KPbF2Br (Cmcm)

The starting structure is a calculated one from the Open Quantum Materials Database.

Method
Structure relaxed by HSE06 in our DFT code. Also run on that structure: revTPSS (VASP). Relaxed separately: r2SCAN (our DFT code) and the machine-learned potential PET-MAD-S 1.6.

Computing times, on virtual CPUs of a shared AMD EPYC server
Method | k-points | One run
HSE06 (our DFT code) | 5×5×5 | 48 s on 4 CPUs
HSE06 (VASP) | 3×3×3 | not given
r2SCAN (our DFT code) | 5×5×5 | 63 s on 1 CPU
revTPSS (VASP) | 5×5×5 | not given
SCAN+rVV10 (VASP) | 5×5×5 | not given
N12-SX (VASP) | 3×3×3 | not given
PET-MAD-S 1.6 | n/a | under 1 s on 1 CPU
One run is the wall time to compute the 10-atom cell from scratch, at fixed geometry with those k-points, plus any analysis of its bands, orbitals and charges, which differs between methods. Semilocal runs correct the energies, forces and stresses of HSE06 (VASP) and N12-SX (VASP) for a coarse k-mesh, and a single run's time leaves them out.

Spin-orbit coupling is left out of the properties listed below, though the crystal holds Pb. The formation energy's elemental references include the Br2 molecule.

Properties
Band gap (eV): HSE06 gives 5.12, r2SCAN gives 4.61, revTPSS gives 4.18
Formation energy (eV/atom): HSE06 gives −2.225, r2SCAN gives −2.390, PET-MAD-S 1.6 gives −2.407
Volume per atom (Å³): HSE06 gives 23.39, r2SCAN gives 22.65, PET-MAD-S 1.6 gives 22.85
Bulk modulus (GPa): PET-MAD-S 1.6 gives 26
Harmonic-mean hole mass (m_e): r2SCAN gives 2.10
Shear modulus (GPa): PET-MAD-S 1.6 gives 10
Debye temperature from elasticity (K): PET-MAD-S 1.6 gives 159
Highest TO phonon at Γ (cm⁻¹): PET-MAD-S 1.6 gives 333

In HSE06 the gap is indirect.

Stability
At 0 K, PBEsol in our DFT code finds no imaginary vibration at the zone centre.

Structure
data_KPbF2Br
_symmetry_space_group_name_H-M 'Cmcm'
_symmetry_Int_Tables_number 63
_cell_length_a 6.056
_cell_length_b 13.29
_cell_length_c 5.813
_cell_angle_alpha 90
_cell_angle_beta 90
_cell_angle_gamma 90
loop_
_atom_site_label
_atom_site_fract_x
_atom_site_fract_y
_atom_site_fract_z
F1 0.28 0 0
K1 0 0.109 0.75
Br1 0 0.2446 0.25
Pb1 0 0.5975 0.25

K has 4 Br at 3.42 to 3.60 and 4 F at 2.66 Å; Pb has 4 F at 2.36 Å.